Crystal record: MgHfBi (I4/mmm)

The starting structure is a calculated one, made by putting other elements into a structure from the Materials Project or the Crystallography Open Database and relaxing it with the learned potential PET-OMat.

r2SCAN: meta-GGA DFT (VASP), gave the structure
PBEsol: plane-wave DFT (VASP), relaxed for itself
PET-OMAD-S: machine-learned potential, relaxed for itself
OFR2: meta-GGA DFT (VASP), relaxed for itself

Computing times, on virtual CPUs of a shared Intel Xeon server
Method | k-points | One run
r2SCAN (VASP) | 9×9×9 | 2.6 min on 2 CPUs
PBEsol (VASP) | 9×9×9 | 1.7 min on 1 CPU
r2SCAN+rVV10 (VASP) | 9×9×9 | 4.4 min on 2 CPUs
OFR2 (VASP) | 9×9×9 | 2.7 min on 2 CPUs
HSE06 (VASP) | 8×8×8 | 22 min on 16 CPUs
PET-OMAD-S | n/a | under 1 s on 1 CPU
One run is the wall time to compute the 6-atom cell from scratch, at fixed geometry with those k-points, plus any analysis of its bands, orbitals and charges, which differs between methods. HSE06 (VASP) takes its exact exchange from every second k-point along each axis.

OFR2 is an orbital-free form of r2SCAN, made for metals, which takes the density's Laplacian in place of the kinetic energy density. The density of states is a broadened average over interpolated bands, and can be 20% or more from the value at the Fermi level itself.

Tetragonal, I4/mmm (No. 139), with a = 4.385 Å, c = 15.035 Å
Mg 4e (0, 0, 0.1525)
Hf 4c (0, 1/2, 0)
Bi 4e (0, 0, 0.3520)

At 0 K, PBEsol finds no imaginary vibration at the zone centre.

Property | r2SCAN | PBEsol | PET-OMAD-S | OFR2
Formation energy (eV/atom) | −0.270 | −0.252 | −0.246 | −0.251
Volume per atom (Å³) | 24.09 | 23.62 | 23.89 | 23.52
Bulk modulus (GPa) | 67 | 67 | 61 | n/a
Density of states at E_F (states/eV per atom) | 0.43 | 0.42 | n/a | 0.44
Shear modulus (GPa) | 35 | 31 | 30 | n/a
Debye temperature from elasticity (K) | 221 | 207 | 205 | n/a
Highest phonon at Γ (cm⁻¹) | n/a | 221 | 211 | n/a

It has no band gap in r2SCAN, and the states at the Fermi level are mainly Hf d. It has none in HSE06 either.